Relaxed structures: Cu3Sn

A uniaxial stress strained Cu3Sn along [1-100]. Positive strain is tensile. The atoms and the rest of the lattice relaxed, so that the only stress is the imposed one.

Cu3Sn (P63/mmc), relaxed in r2SCAN+D3(BJ)-ATM (our DFT code) (doubtful: the k-mesh, or the interpolation on it, may be too coarse):
{"group": "P6_3/mmc", "cell": {"a": 5.504, "c": 4.232}, "sites": [["Cu", "6h", 0.1553, 0.3107, 0.75], ["Sn", "2c", "1/3", "2/3", 0.25]]}

Cu3Sn (P63/mmc), -1.5% uniaxial strain along [1-100], relaxed in r2SCAN (our DFT code) (doubtful: the k-mesh, or the interpolation on it, may be too coarse):
{"group": "Cmcm", "cell": {"a": 5.589, "b": 9.445, "c": 4.25}, "sites": [["Cu", "4c", 0, 0.1565, 0.25], ["Cu", "8g", 0.2304, 0.0783, 0.75], ["Sn", "4c", 0, 0.3352, 0.75]]}

Cu3Sn (P63/mmc), -1.5% uniaxial strain along [1-100], relaxed in PBEsol (our DFT code) (doubtful: the k-mesh, or the interpolation on it, may be too coarse):
{"group": "Cmcm", "cell": {"a": 5.559, "b": 9.394, "c": 4.23}, "sites": [["Cu", "4c", 0, 0.1569, 0.25], ["Cu", "8g", 0.2308, 0.0785, 0.75], ["Sn", "4c", 0, 0.3354, 0.75]]}

Cu3Sn (P63/mmc), +1.5% uniaxial strain along [1-100], relaxed in r2SCAN (our DFT code) (doubtful: the k-mesh, or the interpolation on it, may be too coarse):
{"group": "Cmcm", "cell": {"a": 5.484, "b": 9.733, "c": 4.231}, "sites": [["Cu", "4c", 0, 0.1529, 0.75], ["Cu", "8g", 0.2343, 0.0766, 0.25], ["Sn", "4c", 0, 0.3315, 0.25]]}

Cu3Sn (P63/mmc), +1.5% uniaxial strain along [1-100], relaxed in PBEsol (our DFT code) (doubtful: the k-mesh, or the interpolation on it, may be too coarse):
{"group": "Cmcm", "cell": {"a": 5.451, "b": 9.681, "c": 4.212}, "sites": [["Cu", "4c", 0, 0.1532, 0.75], ["Cu", "8g", 0.2349, 0.0768, 0.25], ["Sn", "4c", 0, 0.3314, 0.25]]}

Cu3Sn (P63/mmc), +3% uniaxial strain along [1-100], relaxed in r2SCAN (our DFT code) (doubtful: the k-mesh, or the interpolation on it, may be too coarse):
{"group": "Cmcm", "cell": {"a": 5.448, "b": 9.877, "c": 4.219}, "sites": [["Cu", "4c", 0, 0.1507, 0.75], ["Cu", "8g", 0.236, 0.076, 0.25], ["Sn", "4c", 0, 0.3299, 0.25]]}

Cu3Sn (P63/mmc), +3% uniaxial strain along [1-100], relaxed in PBEsol (our DFT code) (doubtful: the k-mesh, or the interpolation on it, may be too coarse):
{"group": "Cmcm", "cell": {"a": 5.416, "b": 9.824, "c": 4.199}, "sites": [["Cu", "4c", 0, 0.1509, 0.75], ["Cu", "8g", 0.2368, 0.076, 0.25], ["Sn", "4c", 0, 0.3295, 0.25]]}

Cu3Sn (P63/mmc), +3% uniaxial strain along [1-100], relaxed in LDA (VASP) (doubtful: the k-mesh, or the interpolation on it, may be too coarse):
{"group": "Cmcm", "cell": {"a": 5.373, "b": 9.749, "c": 4.15}, "sites": [["Cu", "4c", 0, 0.15, 0.75], ["Cu", "8g", 0.236, 0.0757, 0.25], ["Sn", "4c", 0, 0.3294, 0.25]]}

Cu3Sn (P63/mmc), +3% uniaxial strain along [1-100], relaxed in r2SCAN+D3(BJ)-ATM (our DFT code) (doubtful: the k-mesh, or the interpolation on it, may be too coarse):
{"group": "Cmcm", "cell": {"a": 5.416, "b": 9.82, "c": 4.21}, "sites": [["Cu", "4c", 0, 0.1514, 0.75], ["Cu", "8g", 0.2366, 0.0761, 0.25], ["Sn", "4c", 0, 0.3298, 0.25]]}

Cu3Sn (P63/mmc), +3% uniaxial strain along [1-100], other dimensions held, relaxed in r2SCAN (our DFT code) (doubtful: the k-mesh, or the interpolation on it, may be too coarse):
{"group": "Cmcm", "cell": {"a": 5.536, "b": 9.877, "c": 4.24}, "sites": [["Cu", "4c", 0, 0.1512, 0.75], ["Cu", "8g", 0.2334, 0.0761, 0.25], ["Sn", "4c", 0, 0.3313, 0.25]]}

Cu3Sn (P63/mmc), +3% uniaxial strain along [1-100], other dimensions held, relaxed in PBEsol (our DFT code) (doubtful: the k-mesh, or the interpolation on it, may be too coarse):
{"group": "Cmcm", "cell": {"a": 5.506, "b": 9.824, "c": 4.219}, "sites": [["Cu", "4c", 0, 0.1515, 0.75], ["Cu", "8g", 0.2341, 0.0762, 0.25], ["Sn", "4c", 0, 0.331, 0.25]]}
